Trigonal TiRuV2N4 from first principles

This crystal was built from TiNbV2N4 (P3m1; itself made from NbN by substitution) by replacing Nb by Ru.

Method
We optimised the atoms and lattice with plane-wave r2SCAN in our DFT code, keeping the symmetry. For comparison we relaxed it with the hybrid HSE06 (our DFT code) and PBEsol (our DFT code).

Computing times, on virtual CPUs of a shared AMD EPYC server
Method | k-points | One run
r2SCAN (our DFT code) | 12×12×5 | 52 s on 1 CPU
PBEsol (our DFT code) | 12×12×5 | 38 s on 1 CPU
TPSS (VASP) | 12×12×5 | not given
HSE06 (our DFT code) | 10×10×4 | 71 s on 4 CPUs
One run is the wall time to compute the 8-atom cell from scratch, at fixed geometry with those k-points, plus any analysis of its bands, orbitals and charges, which differs between methods.

A machine-learned potential finds that this structure, once disturbed, distorts and gains at least 9 meV per atom. HSE06 tends to make a metal's bands too wide and its moments too large, so a GGA is often nearer to measurement. The density of states is a broadened average over interpolated bands, and can be 20% or more from the value at the Fermi level itself.

Properties
Property | r2SCAN | HSE06 | PBEsol
Formation energy (eV/atom) | −0.909 | −0.788 | −0.891
Volume per atom (Å³) | 10.58 | 10.35 | 10.38
Bulk modulus (GPa) | n/a | n/a | 265
Density of states at E_F (states/eV per atom) | 0.51 | 0.43 | 0.50
Highest phonon at Γ (cm⁻¹) | n/a | n/a | 670

It has no band gap in r2SCAN, and the states at the Fermi level are mainly V d and Ru d. It has none in HSE06 either. The tight-binding model GFN1-xTB has no result, as it relaxes the parent to another structure. PBEsol+DMFT in the program w2dynamics has no result, as it moved more charge than its fixed density allows.

Stability
At 0 K, PBEsol finds no imaginary vibration at the zone centre, though the machine-learned potential PET-OMat-S finds it unstable, with imaginary vibration in a supercell of 32 atoms (down to 61i cm⁻¹).

Structure
Trigonal, P3m1 (No. 156), with a = 3.389 Å, c = 8.506 Å
N 1b (1/3, 2/3, 0.224), 1c (2/3, 1/3, 0.476), 1b (1/3, 2/3, 0.708), 1c (2/3, 1/3, 0.998)
Ti 1c (2/3, 1/3, 0.718)
V 1c (2/3, 1/3, 0.237), 1b (1/3, 2/3, 0.460)
Ru 1b (1/3, 2/3, 0.950)